Orthorhombic Na2CoFeF7 from first principles

The starting structure is that of Na2NiGaF7 (Imma), with Ga replaced by Fe, and Ni replaced by Co.

Method
VASP relaxed the atoms and the lattice in PBE+U, with PBE PAW potentials (F, Na_pv, Fe_pv, Co), a 520 eV cutoff, Gaussian smearing of 0.05 eV, U = 5.3 eV on Fe d, U = 3.32 eV on Co d and 4×4×4 k-points along the computed cell's own vectors. r2SCAN was run once at that geometry, with no U, from the same starting spins. The spins are collinear and spin–orbit coupling is left out, so no moment has an orbital part. An atom's moment is the part within a sphere round it, so the atoms' moments needn't add up to the cell's. In a test, such moments on V to Ni lay typically 0.2 to 0.4 μB from measured ordered moments. In a test, a search of spin orders like the one below ended with antiparallel spins for three in four known antiferromagnets, and with parallel ones for seven in eight ferromagnets.

Computing times, on virtual CPUs of a shared server
Method | k-points | Work | Runs | Total CPU time
PBE+U (VASP) | 4×4×4 | 1 cell of 22 atoms, relaxed | 14 | 17 h
r2SCAN (VASP) | 4×4×4 | 1 cell of 22 atoms, fixed geometry | 1 | 6 h
A total includes any relaxation, mostly from another method's geometry, and further runs for band edges, spin states, other properties or references, whose cells and meshes can differ.

The PBE+U formation energy is against the pure elements, each relaxed by the same method but with no U on Fe or Co. It includes the fitted corrections of Wang et al. (2021) that the Materials Project uses: −0.462 eV for each F, −2.256 eV for each Fe and −1.638 eV for each Co. In a test on known compounds, such values lay typically 0.05 eV per atom from measured enthalpies, and over 0.18 in one case of ten. It doesn't show whether the crystal is stable against other compounds.

Structure
The crystal is orthorhombic, Imma (No. 74), with a = 7.335 Å, b = 10.471 Å, c = 7.627 Å. These and the sites are of the conventional cell, and the computed one has 22 atoms.

Element | Site | Position | Spin moment in PBE+U (μB) | Spin moment in r2SCAN (μB)
F | 4e | 0, 3/4, 0.1468 | −0.06 | −0.08
F | 8h | 0, 0.0888, 0.2696 | 0.08 | 0.10
F | 16j | 0.1973, 0.1165, 0.5611 | 0.05 | 0.06
Na | 4c | 1/4, 1/4, 1/4 | 0.00 | 0.00
Na | 4a | 0, 0, 0 | 0.00 | 0.00
Fe | 4b | 0, 0, 1/2 | 4.41 | 4.26
Co | 4d | 1/4, 1/4, 3/4 | −2.77 | −2.71

Results
Property | Method and value
Net spin moment of the 22-atom cell | PBE+U gives 4.00 μB, r2SCAN gives 4.00 μB
Formation energy | PBE+U gives −2.739 eV/atom
Volume | PBE+U gives 13.31 Å³ per atom

In PBE+U the state given has antiparallel spins that don't cancel, and a gap at the computed k-points. Its spins started with sizes of 5 μB on Fe and 4 μB on Co. The crystal was first relaxed from a start with parallel spins, and two other patterns of signs were then tried at that geometry. The lower lay 38 meV per atom of Co or Fe below the first state, so it was relaxed in its turn and is the one given. The first had parallel spins, with a net moment of 16.00 μB for this cell. An order that wasn't tried may lie lower. The same was done from low starting moments on Co, which ended 105 meV per atom higher, with up to 0.9 μB on Co. The relaxation kept the symmetry of the atoms and their starting spins. Any distortions of under 0.02 Å were then averaged out.